Crystal record: Hg4Cd4Se4TeS3 (Imm2)

Hg4Cd4Se4TeS3 was modelled from HgZnSeTe (Pmm2; itself made from HgTe by substitution) by replacing Zn by Cd, then replacing 75% of the Te by S in an ordered pattern.

Method
We optimised the atoms and lattice with plane-wave PBE in VASP, keeping the symmetry. For comparison we relaxed it with the machine-learned potential MACE-MPA-0+D3(BJ).

Computing times, on virtual CPUs of a shared server
Method | k-points | One run
PBE (VASP) | 4×4×4 | 3.4 min on 4 CPUs
MACE-MPA-0+D3(BJ) | n/a | under 1 s on 1 CPU
One run is the wall time to compute the 16-atom cell from scratch, at fixed geometry with those k-points, plus any analysis of its bands, orbitals and charges, which differs between methods.

The formation energy's elemental references include the S8 molecule.

Properties
Property | PBE | MACE-MPA-0+D3(BJ)
Formation energy (eV/atom) | −0.368 | −0.368
Volume per atom (Å³) | 29.61 | 28.63

It has no band gap in PBE.

Stability
At 0 K, MACE-MPA-0+D3(BJ) finds a vibration that is very soft or unstable. Its PBE energy of mixing from HgCdSeTe and HgCdSeS in the Pmm2 structure is +9 meV/atom.

Structure
The crystal is orthorhombic (Imm2). Its primitive cell in extended XYZ format, in Å:
16
Lattice="-4.3782 4.3844 6.1697 4.3782 4.3844 6.1697 4.3782 4.3844 -6.1697" pbc="T T T"
Cd 0 8.768 0.096
Cd 0 8.581 6.14
Cd 0 4.385 0.096
Cd 0 4.572 6.14
Se -2.207 4.385 4.648
Se 2.207 8.769 4.648
Se 2.171 4.384 -1.521
Se 2.207 4.385 4.648
S 0 6.577 7.738
S 0 6.577 1.518
S 0 2.192 1.521
Te 4.378 6.577 1.462
Hg -2.155 2.192 3.037
Hg 2.101 6.577 3.074
Hg -2.101 6.577 3.074
Hg 2.155 2.192 3.037